Relaxed structures: Sn2Ge2SSe3

The amount of Tl in Sn2Ge2SSe3 was varied, by putting it in place of one Sn atom (site 1 of 4) in cells of 32 and 16 atoms. In each cell the atoms and the lattice relaxed.

Sn2Ge2SSe3 (Pm), relaxed in rVV10:
{"group": "Pm", "cell": {"a": 9.022, "b": 4.047, "c": 11.492, "beta": 90.03}, "sites": [["Ge", "1a", 0.5558, 0, 0.8561], ["Ge", "1b", 0.3222, 0.5, 0.6301], ["Ge", "1b", 0.8134, 0.5, 0.6225], ["Ge", "1b", 0.9418, 0.5, 0.1351], ["S", "1a", 0.4962, 0, 0.6467], ["S", "1b", 0.4894, 0.5, 0.3506], ["Se", "1a", 0.0018, 0, 0.6427], ["Se", "1a", 0.2373, 0, 0.1426], ["Se", "1a", 0.7508, 0, 0.144], ["Se", "1b", 0.2683, 0.5, 0.8517], ["Se", "1b", 0.7467, 0.5, 0.8427], ["Se", "1b", 0.9861, 0.5, 0.3569], ["Sn", "1a", 0.0556, 0, 0.8865], ["Sn", "1a", 0.2007, 0, 0.3861], ["Sn", "1a", 0.6826, 0, 0.3875], ["Sn", "1b", 0.4514, 0.5, 0.1182]]}

Tl substituting for Sn (site 1 of 4) in Sn2Ge2SSe3 (Pm), 12.5% Tl, relaxed in rVV10:
32
Lattice="0 -8.0832 0 8.9062 0 -0.0456 -0.0612 4.0416 11.6228" pbc="T T T"
Se 6.592 0 1.385
Sn 4.024 -6.071 1.508
Ge 8.302 -6.084 1.515
Se 2.061 -4.042 1.543
Sn 4.024 -2.012 1.508
Ge 8.302 -1.999 1.515
Se 6.566 -4.042 1.557
Se 2.058 0 1.618
Se 8.708 -6.054 4.056
S 4.135 -5.96 4.137
S 4.135 -2.124 4.137
Se 8.708 -2.03 4.056
Sn 1.84 -4.042 4.388
Sn 5.96 -4.042 4.468
Sn 1.718 0 4.455
Tl 6.164 0 4.693
Ge 7.245 -2.04 7.207
Ge 7.245 2.04 7.207
Se 0.06 -4.042 7.448
Ge 2.838 -2.022 7.352
Se 0.045 0 7.436
Ge 2.838 2.022 7.352
S 4.428 -4.042 7.48
S 4.411 0 7.521
Se 6.687 -2.015 9.736
Se 6.687 2.015 9.736
Ge 4.973 -4.042 9.915
Se 2.424 -2.027 9.919
Ge 4.944 0 9.917
Se 2.424 2.027 9.919
Sn 0.477 -4.042 10.277
Sn 0.496 0 10.274

Tl substituting for Sn (site 1 of 4) in Sn2Ge2SSe3 (Pm), 25% Tl, relaxed in rVV10:
16
Lattice="0 -4.0539 0 -8.6225 0 0.3882 0.5037 0 -12.1009" pbc="T T T"
Se -2.371 0 -10.589
Ge -0.548 -2.027 -10.413
Se -6.74 0 -10.242
Sn -4.67 -2.027 -10.113
Se -0.244 -2.027 -7.918
S -4.754 -2.027 -7.53
Sn -6.809 0 -7.251
Tl -2.57 0 -6.984
Ge -1.163 -2.027 -4.385
Ge -5.374 -2.027 -4.064
Se -8.044 0 -4.146
S -3.819 0 -4.083
Se -1.453 -2.027 -1.773
Ge -3.243 0 -1.565
Se -5.575 -2.027 -1.422
Sn -7.572 0 -1.225
